Relaxed structures: CdHg5Se2Te4

One point defect at a time was put into CdHg5Se2Te4: Te-on-Se antisite (next to 4 Hg); Hg-on-Se antisite (next to 4 Hg); Se interstitial. The perfect cell has 36 atoms. Its lattice was held, and the atoms relaxed.

A neutral Te-on-Se antisite (next to 4 Hg) in CdHg5Se2Te4 (Cm), 36-atom cell, relaxed in PBEsol:
36
Lattice="7.4778 -6.7774 0.0084 7.4778 6.7774 0.0084 -5.4254 0 11.5221" pbc="T T T"
Hg 0.006 0 0.004
Te 6.772 -4.509 1.495
Te 6.806 0 1.466
Te 6.772 4.509 1.495
Hg 11.485 -2.259 1.938
Hg 4.056 0 1.946
Hg 11.485 2.259 1.938
Te 3.338 -2.255 3.423
Te 10.814 0 3.428
Te 3.338 2.255 3.423
Cd 8.065 -4.53 4.008
Cd 8.072 0 4.002
Cd 8.065 4.53 4.008
Se 7.519 -2.267 5.307
Se 0.005 0 5.32
Se 7.519 2.267 5.307
Hg 4.905 -2.248 5.739
Hg -2.622 0 5.75
Hg 4.905 2.248 5.739
Te 4.133 -4.497 7.195
Te 4.08 0 7.183
Te 4.133 4.497 7.195
Hg 1.358 -4.43 7.646
Hg 1.358 4.43 7.646
Hg 1.315 0 7.669
Se 0.727 -2.232 9.055
Te 8.201 0 9.073
Se 0.727 2.232 9.055
Hg -1.873 -2.26 9.566
Hg 5.471 0 9.604
Hg -1.873 2.26 9.566
Te 4.742 -2.285 11.012
Te -2.663 0 11.008
Te 4.742 2.285 11.012
Hg 1.963 -2.272 11.432
Hg 1.963 2.272 11.432

A neutral Hg-on-Se antisite (next to 4 Hg) in CdHg5Se2Te4 (Cm), 36-atom cell, relaxed in PBEsol:
36
Lattice="7.4778 -6.7774 0.0084 7.4778 6.7774 0.0084 -5.4254 0 11.5221" pbc="T T T"
Hg -0.034 0 0.141
Te 6.781 -4.445 1.492
Te 6.824 0 1.469
Te 6.781 4.445 1.492
Hg 4.064 0 1.896
Hg 11.494 -2.249 1.975
Hg 11.494 2.249 1.975
Te 3.344 -2.234 3.407
Te 3.344 2.234 3.407
Te 10.857 0 3.457
Cd 0.604 -2.235 3.998
Cd 8.098 0 3.985
Cd 0.604 2.235 3.998
Se 7.55 -2.267 5.277
Se 0.035 0 5.329
Se 7.55 2.267 5.277
Hg 4.95 -2.31 5.691
Hg 4.95 2.31 5.691
Hg -2.579 0 5.82
Te 4.16 0 7.101
Te 4.053 -4.494 7.178
Te 4.053 4.494 7.178
Hg 8.695 -2.324 7.733
Hg 1.39 0 7.662
Hg 8.695 2.324 7.733
Se 0.755 -2.182 9.072
Se 0.755 2.182 9.072
Hg 8.148 0 9.174
Hg -1.853 -2.167 9.451
Hg -1.853 2.167 9.451
Hg 5.125 0 9.678
Te 4.822 -2.368 11.005
Te -2.727 0 10.988
Te 4.822 2.368 11.005
Hg 2.027 -2.226 11.414
Hg 2.027 2.226 11.414

A neutral Se interstitial in CdHg5Se2Te4 (Cm), 36-atom cell, relaxed in PBEsol:
37
Lattice="7.4778 -6.7774 0.0084 7.4778 6.7774 0.0084 -5.4254 0 11.5221" pbc="T T T"
Hg 7.221 -2.427 0.135
Hg 0.187 0.235 0.267
Te 6.522 4.439 0.602
Te 6.966 0.023 1.454
Te 6.431 -4.563 1.682
Hg 11.441 -2.071 1.804
Hg 4.256 0.223 1.988
Hg 10.31 2.621 2.145
Se 7.451 3.203 2.637
Te 10.869 0.148 3.391
Te 3.47 2.465 3.431
Te 3.505 -1.953 3.627
Cd 8.168 -4.433 3.892
Cd 8.163 -0.002 4.122
Cd 0.818 -1.98 4.46
Se 7.607 -2.259 5.382
Se 0.016 0.233 5.447
Se 7.652 2.217 5.558
Hg 4.847 -6.656 5.771
Hg 5.027 2.305 5.761
Hg 5.043 -2.269 5.95
Te 4.172 4.578 7.183
Te 4.074 -4.482 7.31
Te 4.188 0.069 7.253
Hg 8.9 -2.186 7.739
Hg 1.431 -0.18 7.71
Hg 8.791 2.138 7.955
Se 0.66 2.192 8.792
Se 0.733 -2.306 9.157
Se 8.32 -0.091 9.292
Hg -1.887 -2.214 9.559
Hg 5.719 -0.154 9.595
Hg -1.838 2.273 9.636
Hg 2.127 1.882 10.901
Te 4.872 2.225 10.944
Te 4.578 -2.295 10.96
Te -2.57 0.015 11.101
